Relaxed structures: Ag5Cu

In Ag5Cu, every Ag atom was replaced by Cd, In or Au. Each began in the structure of Ag5Cu, and the atoms and the lattice relaxed within its symmetry.

Ag5Cu (P-3m1), relaxed in optPBE-vdW (VASP):
{"group": "P-3m1", "cell": {"a": 2.917, "c": 13.949}, "sites": [["Ag", "1b", 0, 0, 0.5], ["Ag", "2d", "1/3", "2/3", 0.1538], ["Ag", "2d", "1/3", "2/3", 0.6727], ["Cu", "1a", 0, 0, 0]]}

Ag5Cu (P-3m1), relaxed in optB88-vdW (VASP):
{"group": "P-3m1", "cell": {"a": 2.896, "c": 13.838}, "sites": [["Ag", "1b", 0, 0, 0.5], ["Ag", "2d", "1/3", "2/3", 0.1537], ["Ag", "2d", "1/3", "2/3", 0.6727], ["Cu", "1a", 0, 0, 0]]}

Ag5Cu (P-3m1), relaxed in r2SCAN+SOC (our DFT code):
{"group": "P-3m1", "cell": {"a": 2.872, "c": 13.75}, "sites": [["Ag", "1b", 0, 0, 0.5], ["Ag", "2d", "1/3", "2/3", 0.1532], ["Ag", "2d", "1/3", "2/3", 0.673], ["Cu", "1a", 0, 0, 0]]}

Ag5Cu (P-3m1), relaxed in HSE06 (our DFT code):
{"group": "P-3m1", "cell": {"a": 2.882, "c": 14.046}, "sites": [["Ag", "1b", 0, 0, 0.5], ["Ag", "2d", "1/3", "2/3", 0.1547], ["Ag", "2d", "1/3", "2/3", 0.6722], ["Cu", "1a", 0, 0, 0]]}

Cd5Cu (P-3m1), unstable to distortion according to a learned potential, relaxed in PBEsol (our DFT code):
{"group": "P-3m1", "cell": {"a": 3.042, "c": 14.319}, "sites": [["Cd", "1b", 0, 0, 0.5], ["Cd", "2d", "1/3", "2/3", 0.1434], ["Cd", "2d", "1/3", "2/3", 0.6789], ["Cu", "1a", 0, 0, 0]]}

Cd5Cu (P-3m1), unstable to distortion according to a learned potential, relaxed in optPBE-vdW (VASP):
{"group": "P-3m1", "cell": {"a": 3.204, "c": 14.405}, "sites": [["Cd", "1b", 0, 0, 0.5], ["Cd", "2d", "1/3", "2/3", 0.1423], ["Cd", "2d", "1/3", "2/3", 0.6797], ["Cu", "1a", 0, 0, 0]]}

Cd5Cu (P-3m1), unstable to distortion according to a learned potential, relaxed in optB88-vdW (VASP):
{"group": "P-3m1", "cell": {"a": 3.173, "c": 14.266}, "sites": [["Cd", "1b", 0, 0, 0.5], ["Cd", "2d", "1/3", "2/3", 0.1426], ["Cd", "2d", "1/3", "2/3", 0.6794], ["Cu", "1a", 0, 0, 0]]}

Cd5Cu (P-3m1), unstable to distortion according to a learned potential, relaxed in r2SCAN+SOC (our DFT code):
{"group": "P-3m1", "cell": {"a": 3.099, "c": 14.237}, "sites": [["Cd", "1b", 0, 0, 0.5], ["Cd", "2d", "1/3", "2/3", 0.1434], ["Cd", "2d", "1/3", "2/3", 0.6785], ["Cu", "1a", 0, 0, 0]]}

Cd5Cu (P-3m1), unstable to distortion according to a learned potential, relaxed in HSE06 (our DFT code):
{"group": "P-3m1", "cell": {"a": 3.098, "c": 14.658}, "sites": [["Cd", "1b", 0, 0, 0.5], ["Cd", "2d", "1/3", "2/3", 0.1432], ["Cd", "2d", "1/3", "2/3", 0.6788], ["Cu", "1a", 0, 0, 0]]}

In5Cu (P-3m1), unstable to distortion according to a learned potential, relaxed in PBEsol (our DFT code):
{"group": "P-3m1", "cell": {"a": 3.353, "c": 14.175}, "sites": [["Cu", "1a", 0, 0, 0], ["In", "1b", 0, 0, 0.5], ["In", "2d", "1/3", "2/3", 0.1316], ["In", "2d", "1/3", "2/3", 0.6858]]}

In5Cu (P-3m1), unstable to distortion according to a learned potential, relaxed in optPBE-vdW (VASP):
{"group": "P-3m1", "cell": {"a": 3.482, "c": 14.561}, "sites": [["Cu", "1a", 0, 0, 0], ["In", "1b", 0, 0, 0.5], ["In", "2d", "1/3", "2/3", 0.1293], ["In", "2d", "1/3", "2/3", 0.6869]]}

In5Cu (P-3m1), unstable to distortion according to a learned potential, relaxed in optB88-vdW (VASP):
{"group": "P-3m1", "cell": {"a": 3.456, "c": 14.419}, "sites": [["Cu", "1a", 0, 0, 0], ["In", "1b", 0, 0, 0.5], ["In", "2d", "1/3", "2/3", 0.1293], ["In", "2d", "1/3", "2/3", 0.6869]]}

In5Cu (P-3m1), unstable to distortion according to a learned potential, relaxed in r2SCAN+SOC (our DFT code):
{"group": "P-3m1", "cell": {"a": 3.4, "c": 14.129}, "sites": [["Cu", "1a", 0, 0, 0], ["In", "1b", 0, 0, 0.5], ["In", "2d", "1/3", "2/3", 0.1312], ["In", "2d", "1/3", "2/3", 0.686]]}

In5Cu (P-3m1), unstable to distortion according to a learned potential, relaxed in HSE06 (our DFT code):
{"group": "P-3m1", "cell": {"a": 3.361, "c": 14.64}, "sites": [["Cu", "1a", 0, 0, 0], ["In", "1b", 0, 0, 0.5], ["In", "2d", "1/3", "2/3", 0.1331], ["In", "2d", "1/3", "2/3", 0.6856]]}

Au5Cu (P-3m1), relaxed in r2SCAN (our DFT code):
{"group": "P-3m1", "cell": {"a": 2.895, "c": 13.788}, "sites": [["Au", "1b", 0, 0, 0.5], ["Au", "2d", "1/3", "2/3", 0.1489], ["Au", "2d", "1/3", "2/3", 0.6745], ["Cu", "1a", 0, 0, 0]]}

Au5Cu (P-3m1), relaxed in PBEsol (our DFT code):
{"group": "P-3m1", "cell": {"a": 2.867, "c": 13.661}, "sites": [["Au", "1b", 0, 0, 0.5], ["Au", "2d", "1/3", "2/3", 0.1503], ["Au", "2d", "1/3", "2/3", 0.6741], ["Cu", "1a", 0, 0, 0]]}

Au5Cu (P-3m1), relaxed in optPBE-vdW (VASP):
{"group": "P-3m1", "cell": {"a": 2.936, "c": 13.979}, "sites": [["Au", "1b", 0, 0, 0.5], ["Au", "2d", "1/3", "2/3", 0.1497], ["Au", "2d", "1/3", "2/3", 0.6741], ["Cu", "1a", 0, 0, 0]]}

Au5Cu (P-3m1), relaxed in optB88-vdW (VASP):
{"group": "P-3m1", "cell": {"a": 2.923, "c": 13.889}, "sites": [["Au", "1b", 0, 0, 0.5], ["Au", "2d", "1/3", "2/3", 0.1495], ["Au", "2d", "1/3", "2/3", 0.6743], ["Cu", "1a", 0, 0, 0]]}

Au5Cu (P-3m1), relaxed in r2SCAN+SOC (our DFT code):
{"group": "P-3m1", "cell": {"a": 2.885, "c": 13.758}, "sites": [["Au", "1b", 0, 0, 0.5], ["Au", "2d", "1/3", "2/3", 0.1494], ["Au", "2d", "1/3", "2/3", 0.6744], ["Cu", "1a", 0, 0, 0]]}

Au5Cu (P-3m1), relaxed in HSE06 (our DFT code):
{"group": "P-3m1", "cell": {"a": 2.876, "c": 14.061}, "sites": [["Au", "1b", 0, 0, 0.5], ["Au", "2d", "1/3", "2/3", 0.1513], ["Au", "2d", "1/3", "2/3", 0.6728], ["Cu", "1a", 0, 0, 0]]}

Cd5Cu (P-3m1), held on the lattice of Ag5Cu, relaxed in r2SCAN (our DFT code):
{"group": "P-3m1", "cell": {"a": 2.874, "c": 13.754}, "sites": [["Cd", "1b", 0, 0, 0.5], ["Cd", "2d", "1/3", "2/3", 0.1471], ["Cd", "2d", "1/3", "2/3", 0.6767], ["Cu", "1a", 0, 0, 0]]}

Cd5Cu (P-3m1), held on the lattice of Ag5Cu, relaxed in PBEsol (our DFT code):
{"group": "P-3m1", "cell": {"a": 2.842, "c": 13.608}, "sites": [["Cd", "1b", 0, 0, 0.5], ["Cd", "2d", "1/3", "2/3", 0.1479], ["Cd", "2d", "1/3", "2/3", 0.6764], ["Cu", "1a", 0, 0, 0]]}

Cd5Cu (P-3m1), held on the lattice of Ag5Cu, relaxed in optPBE-vdW (VASP):
{"group": "P-3m1", "cell": {"a": 2.917, "c": 13.949}, "sites": [["Cd", "1b", 0, 0, 0.5], ["Cd", "2d", "1/3", "2/3", 0.1472], ["Cd", "2d", "1/3", "2/3", 0.6767], ["Cu", "1a", 0, 0, 0]]}

Cd5Cu (P-3m1), held on the lattice of Ag5Cu, relaxed in optB88-vdW (VASP):
{"group": "P-3m1", "cell": {"a": 2.896, "c": 13.838}, "sites": [["Cd", "1b", 0, 0, 0.5], ["Cd", "2d", "1/3", "2/3", 0.1472], ["Cd", "2d", "1/3", "2/3", 0.6767], ["Cu", "1a", 0, 0, 0]]}

Cd5Cu (P-3m1), held on the lattice of Ag5Cu, relaxed in r2SCAN+SOC (our DFT code):
{"group": "P-3m1", "cell": {"a": 2.872, "c": 13.75}, "sites": [["Cd", "1b", 0, 0, 0.5], ["Cd", "2d", "1/3", "2/3", 0.1471], ["Cd", "2d", "1/3", "2/3", 0.6767], ["Cu", "1a", 0, 0, 0]]}

Cd5Cu (P-3m1), held on the lattice of Ag5Cu, relaxed in HSE06 (our DFT code):
{"group": "P-3m1", "cell": {"a": 2.882, "c": 14.048}, "sites": [["Cd", "1b", 0, 0, 0.5], ["Cd", "2d", "1/3", "2/3", 0.1471], ["Cd", "2d", "1/3", "2/3", 0.6766], ["Cu", "1a", 0, 0, 0]]}
